Relaxed structures: Ca2Zn3GaGe4

In Ca2Zn3GaGe4, one Zn atom in 9 (4-fold site) was replaced by Cd or Hg. All runs used one cell of 30 atoms, in which the atoms and the lattice relaxed.

Ca2Zn3GaGe4 (C222), relaxed in r2SCAN:
{"group": "C222", "cell": {"a": 6.148, "b": 6.152, "c": 10.371}, "sites": [["Ca", "4k", 0.25, 0.25, 0.7418], ["Ga", "2b", 0, 0.5, 0], ["Ge", "2c", 0, 0.5, 0.5], ["Ge", "2d", 0, 0, 0.5], ["Ge", "4k", 0.25, 0.25, 0.1359], ["Zn", "2a", 0, 0, 0], ["Zn", "4k", 0.25, 0.25, 0.3693]]}

Ca2Zn3GaGe4 (C222), relaxed in HISS:
{"group": "C222", "cell": {"a": 6.151, "b": 6.162, "c": 10.438}, "sites": [["Ca", "4k", 0.25, 0.25, 0.7393], ["Ga", "2b", 0, 0.5, 0], ["Ge", "2c", 0, 0.5, 0.5], ["Ge", "2d", 0, 0, 0.5], ["Ge", "4k", 0.25, 0.25, 0.1356], ["Zn", "2a", 0, 0, 0], ["Zn", "4k", 0.25, 0.25, 0.3686]]}

Cd substituting for Zn (4-fold site) in Ca2Zn3GaGe4 (C222), 1 in 9, relaxed in r2SCAN:
{"group": "C222", "cell": {"a": 6.164, "b": 18.606, "c": 10.426}, "sites": [["Ca", "4k", 0.25, 0.25, 0.739], ["Ca", "8l", 0.2497, 0.4159, 0.263], ["Cd", "2a", 0, 0, 0], ["Ga", "2b", 0, 0.5, 0], ["Ga", "4g", 0, 0.1675, 0], ["Ge", "2c", 0, 0.5, 0.5], ["Ge", "2d", 0, 0, 0.5], ["Ge", "4h", 0, 0.1675, 0.5], ["Ge", "4h", 0, 0.3327, 0.5], ["Ge", "4k", 0.25, 0.25, 0.137], ["Ge", "8l", 0.2373, 0.4123, 0.8601], ["Zn", "4g", 0, 0.3307, 0], ["Zn", "4k", 0.25, 0.25, 0.3695], ["Zn", "8l", 0.2496, 0.0835, 0.6282]]}

Cd substituting for Zn (4-fold site) in Ca2Zn3GaGe4 (C222), 1 in 9, relaxed in PBEsol (doubtful: it relaxed to a cell whose proportions differ from the given one's by over 8%):
{"group": "C222", "cell": {"a": 6.129, "b": 18.487, "c": 10.372}, "sites": [["Ca", "4k", 0.25, 0.25, 0.7411], ["Ca", "8l", 0.2497, 0.0841, 0.2603], ["Cd", "2a", 0, 0, 0], ["Ga", "2b", 0, 0.5, 0], ["Ga", "4g", 0, 0.1674, 0], ["Ge", "2c", 0, 0.5, 0.5], ["Ge", "2d", 0, 0, 0.5], ["Ge", "4h", 0, 0.1673, 0.5], ["Ge", "4h", 0, 0.333, 0.5], ["Ge", "4k", 0.25, 0.25, 0.1371], ["Ge", "8l", 0.237, 0.4123, 0.8604], ["Zn", "4g", 0, 0.3305, 0], ["Zn", "4k", 0.25, 0.25, 0.3692], ["Zn", "8l", 0.2495, 0.0834, 0.6289]]}

Cd substituting for Zn (4-fold site) in Ca2Zn3GaGe4 (C222), 1 in 9, relaxed in HSE06:
{"group": "C222", "cell": {"a": 6.203, "b": 18.685, "c": 10.534}, "sites": [["Ca", "4k", 0.25, 0.25, 0.738], ["Ca", "8l", 0.2496, 0.4159, 0.2634], ["Cd", "2a", 0, 0, 0], ["Ga", "2b", 0, 0.5, 0], ["Ga", "4g", 0, 0.1676, 0], ["Ge", "2c", 0, 0.5, 0.5], ["Ge", "2d", 0, 0, 0.5], ["Ge", "4h", 0, 0.1674, 0.5], ["Ge", "4h", 0, 0.3328, 0.5], ["Ge", "4k", 0.25, 0.25, 0.1368], ["Ge", "8l", 0.2383, 0.4125, 0.8607], ["Zn", "4g", 0, 0.3309, 0], ["Zn", "4k", 0.25, 0.25, 0.3689], ["Zn", "8l", 0.2495, 0.0834, 0.6291]]}

Cd substituting for Zn (4-fold site) in Ca2Zn3GaGe4 (C222), 1 in 9, relaxed in HISS:
{"group": "C222", "cell": {"a": 6.17, "b": 18.623, "c": 10.486}, "sites": [["Ca", "4k", 0.25, 0.25, 0.7371], ["Ca", "8l", 0.2495, 0.416, 0.2651], ["Cd", "2a", 0, 0, 0], ["Ga", "2b", 0, 0.5, 0], ["Ga", "4g", 0, 0.1676, 0], ["Ge", "2c", 0, 0.5, 0.5], ["Ge", "2d", 0, 0, 0.5], ["Ge", "4h", 0, 0.1677, 0.5], ["Ge", "4h", 0, 0.3325, 0.5], ["Ge", "4k", 0.25, 0.25, 0.1364], ["Ge", "8l", 0.2383, 0.4126, 0.8608], ["Zn", "4g", 0, 0.331, 0], ["Zn", "4k", 0.25, 0.25, 0.3685], ["Zn", "8l", 0.2496, 0.0836, 0.6289]]}

Hg substituting for Zn (4-fold site) in Ca2Zn3GaGe4 (C222), 1 in 9, relaxed in r2SCAN:
{"group": "C222", "cell": {"a": 6.164, "b": 18.654, "c": 10.411}, "sites": [["Ca", "4k", 0.25, 0.25, 0.737], ["Ca", "8l", 0.248, 0.0835, 0.2588], ["Ga", "2b", 0, 0.5, 0], ["Ga", "4g", 0, 0.169, 0], ["Ge", "2c", 0, 0.5, 0.5], ["Ge", "2d", 0, 0, 0.5], ["Ge", "4h", 0, 0.1668, 0.5], ["Ge", "4h", 0, 0.3335, 0.5], ["Ge", "4k", 0.25, 0.25, 0.1384], ["Ge", "8l", 0.2351, 0.4104, 0.861], ["Hg", "2a", 0, 0, 0], ["Zn", "4g", 0, 0.3291, 0], ["Zn", "4k", 0.25, 0.25, 0.3709], ["Zn", "8l", 0.2497, 0.0832, 0.6291]]}

Hg substituting for Zn (4-fold site) in Ca2Zn3GaGe4 (C222), 1 in 9, relaxed in PBEsol (doubtful: it relaxed to a cell whose proportions differ from the given one's by over 8%):
{"group": "C222", "cell": {"a": 6.126, "b": 18.536, "c": 10.362}, "sites": [["Ca", "4k", 0.25, 0.25, 0.7389], ["Ca", "8l", 0.2476, 0.0836, 0.2572], ["Ga", "2b", 0, 0.5, 0], ["Ga", "4g", 0, 0.1688, 0], ["Ge", "2c", 0, 0.5, 0.5], ["Ge", "2d", 0, 0, 0.5], ["Ge", "4h", 0, 0.1667, 0.5], ["Ge", "4h", 0, 0.3336, 0.5], ["Ge", "4k", 0.25, 0.25, 0.1387], ["Ge", "8l", 0.2349, 0.4106, 0.8611], ["Hg", "2a", 0, 0, 0], ["Zn", "4g", 0, 0.329, 0], ["Zn", "4k", 0.25, 0.25, 0.3707], ["Zn", "8l", 0.2495, 0.0831, 0.6296]]}

Hg substituting for Zn (4-fold site) in Ca2Zn3GaGe4 (C222), 1 in 9, relaxed in HSE06:
{"group": "C222", "cell": {"a": 6.204, "b": 18.713, "c": 10.524}, "sites": [["Ca", "4k", 0.25, 0.25, 0.7363], ["Ca", "8l", 0.2483, 0.0836, 0.2594], ["Ga", "2b", 0, 0.5, 0], ["Ga", "4g", 0, 0.1689, 0], ["Ge", "2c", 0, 0.5, 0.5], ["Ge", "2d", 0, 0, 0.5], ["Ge", "4h", 0, 0.1666, 0.5], ["Ge", "4h", 0, 0.3337, 0.5], ["Ge", "4k", 0.25, 0.25, 0.1384], ["Ge", "8l", 0.2365, 0.4109, 0.8616], ["Hg", "2a", 0, 0, 0], ["Zn", "4g", 0, 0.3295, 0], ["Zn", "4k", 0.25, 0.25, 0.3704], ["Zn", "8l", 0.2495, 0.0831, 0.6302]]}

Hg substituting for Zn (4-fold site) in Ca2Zn3GaGe4 (C222), 1 in 9, relaxed in HISS:
{"group": "C222", "cell": {"a": 6.174, "b": 18.637, "c": 10.476}, "sites": [["Ca", "4k", 0.25, 0.25, 0.7354], ["Ca", "8l", 0.2485, 0.0836, 0.2608], ["Ga", "2b", 0, 0.5, 0], ["Ga", "4g", 0, 0.1689, 0], ["Ge", "2c", 0, 0.5, 0.5], ["Ge", "2d", 0, 0, 0.5], ["Ge", "4h", 0, 0.1668, 0.5], ["Ge", "4h", 0, 0.3335, 0.5], ["Ge", "4k", 0.25, 0.25, 0.1379], ["Ge", "8l", 0.2367, 0.411, 0.8617], ["Hg", "2a", 0, 0, 0], ["Zn", "4g", 0, 0.3297, 0], ["Zn", "4k", 0.25, 0.25, 0.37], ["Zn", "8l", 0.2496, 0.0832, 0.6301]]}
